Relaxed structures: K2NaZnF6

In K2NaZnF6, every K atom was replaced by Li, Rb or Cs. Each began in the structure of K2NaZnF6, and the atoms and the lattice relaxed within its symmetry.

K2NaZnF6 (Fm-3m), relaxed in WC (GPAW):
{"group": "Fm-3m", "cell": {"a": 8.311}, "sites": [["F", "24e", 0, 0, 0.2668], ["K", "8c", 0.25, 0.25, 0.25], ["Na", "4a", 0, 0, 0], ["Zn", "4b", 0, 0, 0.5]]}

K2NaZnF6 (Fm-3m), relaxed in rMS-RPBEl (VASP):
{"group": "Fm-3m", "cell": {"a": 8.589}, "sites": [["F", "24e", 0, 0, 0.2689], ["K", "8c", 0.25, 0.25, 0.25], ["Na", "4a", 0, 0, 0], ["Zn", "4b", 0, 0, 0.5]]}

K2NaZnF6 (Fm-3m), relaxed in r2SCAN+SOC (our DFT code):
{"group": "Fm-3m", "cell": {"a": 8.252}, "sites": [["F", "24e", 0, 0, 0.2661], ["K", "8c", 0.25, 0.25, 0.25], ["Na", "4a", 0, 0, 0], ["Zn", "4b", 0, 0, 0.5]]}

K2NaZnF6 (Fm-3m), relaxed in HSE06 (our DFT code):
{"group": "Fm-3m", "cell": {"a": 8.361}, "sites": [["F", "24e", 0, 0, 0.267], ["K", "8c", 0.25, 0.25, 0.25], ["Na", "4a", 0, 0, 0], ["Zn", "4b", 0, 0, 0.5]]}

Li2NaZnF6 (Fm-3m), unstable to distortion according to a learned potential, relaxed in PBEsol (our DFT code):
{"group": "Fm-3m", "cell": {"a": 8.051}, "sites": [["F", "24e", 0, 0, 0.2629], ["Li", "8c", 0.25, 0.25, 0.25], ["Na", "4a", 0, 0, 0], ["Zn", "4b", 0, 0, 0.5]]}

Li2NaZnF6 (Fm-3m), unstable to distortion according to a learned potential, relaxed in WC (GPAW):
{"group": "Fm-3m", "cell": {"a": 8.071}, "sites": [["F", "24e", 0, 0, 0.2633], ["Li", "8c", 0.25, 0.25, 0.25], ["Na", "4a", 0, 0, 0], ["Zn", "4b", 0, 0, 0.5]]}

Li2NaZnF6 (Fm-3m), unstable to distortion according to a learned potential, relaxed in rMS-RPBEl (VASP):
{"group": "Fm-3m", "cell": {"a": 8.255}, "sites": [["F", "24e", 0, 0, 0.2642], ["Li", "8c", 0.25, 0.25, 0.25], ["Na", "4a", 0, 0, 0], ["Zn", "4b", 0, 0, 0.5]]}

Li2NaZnF6 (Fm-3m), unstable to distortion according to a learned potential, relaxed in r2SCAN+SOC (our DFT code):
{"group": "Fm-3m", "cell": {"a": 8.026}, "sites": [["F", "24e", 0, 0, 0.2629], ["Li", "8c", 0.25, 0.25, 0.25], ["Na", "4a", 0, 0, 0], ["Zn", "4b", 0, 0, 0.5]]}

Li2NaZnF6 (Fm-3m), unstable to distortion according to a learned potential, relaxed in HSE06 (our DFT code):
{"group": "Fm-3m", "cell": {"a": 8.095}, "sites": [["F", "24e", 0, 0, 0.2633], ["Li", "8c", 0.25, 0.25, 0.25], ["Na", "4a", 0, 0, 0], ["Zn", "4b", 0, 0, 0.5]]}

Rb2NaZnF6 (Fm-3m), relaxed in WC (GPAW):
{"group": "Fm-3m", "cell": {"a": 8.448}, "sites": [["F", "24e", 0, 0, 0.269], ["Na", "4a", 0, 0, 0], ["Rb", "8c", 0.25, 0.25, 0.25], ["Zn", "4b", 0, 0, 0.5]]}

Rb2NaZnF6 (Fm-3m), relaxed in rMS-RPBEl (VASP):
{"group": "Fm-3m", "cell": {"a": 8.77}, "sites": [["F", "24e", 0, 0, 0.272], ["Na", "4a", 0, 0, 0], ["Rb", "8c", 0.25, 0.25, 0.25], ["Zn", "4b", 0, 0, 0.5]]}

Rb2NaZnF6 (Fm-3m), relaxed in r2SCAN+SOC (our DFT code):
{"group": "Fm-3m", "cell": {"a": 8.412}, "sites": [["F", "24e", 0, 0, 0.2686], ["Na", "4a", 0, 0, 0], ["Rb", "8c", 0.25, 0.25, 0.25], ["Zn", "4b", 0, 0, 0.5]]}

Rb2NaZnF6 (Fm-3m), relaxed in HSE06 (our DFT code):
{"group": "Fm-3m", "cell": {"a": 8.522}, "sites": [["F", "24e", 0, 0, 0.2696], ["Na", "4a", 0, 0, 0], ["Rb", "8c", 0.25, 0.25, 0.25], ["Zn", "4b", 0, 0, 0.5]]}

Cs2NaZnF6 (Fm-3m), relaxed in WC (GPAW):
{"group": "Fm-3m", "cell": {"a": 8.691}, "sites": [["Cs", "8c", 0.25, 0.25, 0.25], ["F", "24e", 0, 0, 0.2733], ["Na", "4a", 0, 0, 0], ["Zn", "4b", 0, 0, 0.5]]}

Cs2NaZnF6 (Fm-3m), relaxed in rMS-RPBEl (VASP):
{"group": "Fm-3m", "cell": {"a": 9.063}, "sites": [["Cs", "8c", 0.25, 0.25, 0.25], ["F", "24e", 0, 0, 0.2774], ["Na", "4a", 0, 0, 0], ["Zn", "4b", 0, 0, 0.5]]}

Rb2NaZnF6 (Fm-3m), held on the lattice of K2NaZnF6, relaxed in r2SCAN (our DFT code):
{"group": "Fm-3m", "cell": {"a": 8.254}, "sites": [["F", "24e", 0, 0, 0.2663], ["Na", "4a", 0, 0, 0], ["Rb", "8c", 0.25, 0.25, 0.25], ["Zn", "4b", 0, 0, 0.5]]}

Rb2NaZnF6 (Fm-3m), held on the lattice of K2NaZnF6, relaxed in PBEsol (our DFT code):
{"group": "Fm-3m", "cell": {"a": 8.292}, "sites": [["F", "24e", 0, 0, 0.2665], ["Na", "4a", 0, 0, 0], ["Rb", "8c", 0.25, 0.25, 0.25], ["Zn", "4b", 0, 0, 0.5]]}

Rb2NaZnF6 (Fm-3m), held on the lattice of K2NaZnF6, relaxed in WC (GPAW):
{"group": "Fm-3m", "cell": {"a": 8.312}, "sites": [["F", "24e", 0, 0, 0.2669], ["Na", "4a", 0, 0, 0], ["Rb", "8c", 0.25, 0.25, 0.25], ["Zn", "4b", 0, 0, 0.5]]}

Rb2NaZnF6 (Fm-3m), held on the lattice of K2NaZnF6, relaxed in rMS-RPBEl (VASP):
{"group": "Fm-3m", "cell": {"a": 8.589}, "sites": [["F", "24e", 0, 0, 0.2692], ["Na", "4a", 0, 0, 0], ["Rb", "8c", 0.25, 0.25, 0.25], ["Zn", "4b", 0, 0, 0.5]]}

Rb2NaZnF6 (Fm-3m), held on the lattice of K2NaZnF6, relaxed in r2SCAN+SOC (our DFT code):
{"group": "Fm-3m", "cell": {"a": 8.252}, "sites": [["F", "24e", 0, 0, 0.2663], ["Na", "4a", 0, 0, 0], ["Rb", "8c", 0.25, 0.25, 0.25], ["Zn", "4b", 0, 0, 0.5]]}

Rb2NaZnF6 (Fm-3m), held on the lattice of K2NaZnF6, relaxed in HSE06 (our DFT code):
{"group": "Fm-3m", "cell": {"a": 8.362}, "sites": [["F", "24e", 0, 0, 0.2673], ["Na", "4a", 0, 0, 0], ["Rb", "8c", 0.25, 0.25, 0.25], ["Zn", "4b", 0, 0, 0.5]]}
